Crystal record: GaB3As3Bi (P3m1)

GaB3As3Bi was built from GaAl3As3Sb (P3m1; itself made from AlAs by substitution) by replacing Al by B, then replacing Sb by Bi.

Method
Our DFT code relaxed the cell in r2SCAN, with our DFT code's soft PAW datasets, plane waves to 500 eV, Gaussian smearing of 0.1 eV. A copy was also relaxed with the hybrid HSE06 (our DFT code) and PBEsol (our DFT code).

Computing times, on virtual CPUs of a shared AMD EPYC server
Method | k-points | One run
r2SCAN (our DFT code) | 12×12×3 | 86 s on 1 CPU
r2SCAN (VASP) | 12×12×3 | not given
PBEsol (our DFT code) | 12×12×3 | 64 s on 1 CPU
MS1 (VASP) | 12×12×3 | not given
HSE06 (our DFT code) | 11×11×3 | 94 s on 6 CPUs
B3LYP (VASP) | 6×6×2 | not given
One run is the wall time to compute the 8-atom cell from scratch, at fixed geometry with those k-points, plus any analysis of its bands, orbitals and charges, which differs between methods. Semilocal runs correct the energies, forces and stresses of B3LYP (VASP) for a coarse k-mesh, and a single run's time leaves them out.

Spin-orbit coupling is left out of the properties listed below, though the crystal holds Bi.

Structure
The crystal is trigonal, P3m1 (No. 156), with a = 3.644 Å, c = 12.202 Å. Its sites are B 1b (1/3, 2/3, 0.0189), 1c (2/3, 1/3, 0.2431), 1c (2/3, 1/3, 0.7491); Ga 1b (1/3, 2/3, 0.4964); As 1b (1/3, 2/3, 0.1882), 1c (2/3, 1/3, 0.4138), 1b (1/3, 2/3, 0.6969); Bi 1c (2/3, 1/3, 0.9457). Ga has 4 As at 2.33 to 2.45 Å; Bi has 4 B at 2.29 to 2.40 Å.

Properties
Property | r2SCAN | HSE06 | PBEsol
Band gap (eV) | 0.09 | 0.49 | 0.00
Formation energy (eV/atom) | 0.221 | 0.222 | 0.287
Volume per atom (Å³) | 17.54 | 17.39 | 17.30
Bulk modulus (GPa) | n/a | 102 | 97
Harmonic-mean electron mass (m_e) | n/a | 0.283 | n/a
Harmonic-mean hole mass (m_e) | n/a | 0.21 | n/a

The hybrid B3LYP in the program VASP disagrees on the band gap, giving 1.00 eV. BLYP in the program VASP disagrees on the volume per atom, giving 19.04 Å³.

Stability
At 0 K, r2SCAN finds no imaginary vibration at the zone centre. In r2SCAN it is unstable against its elements.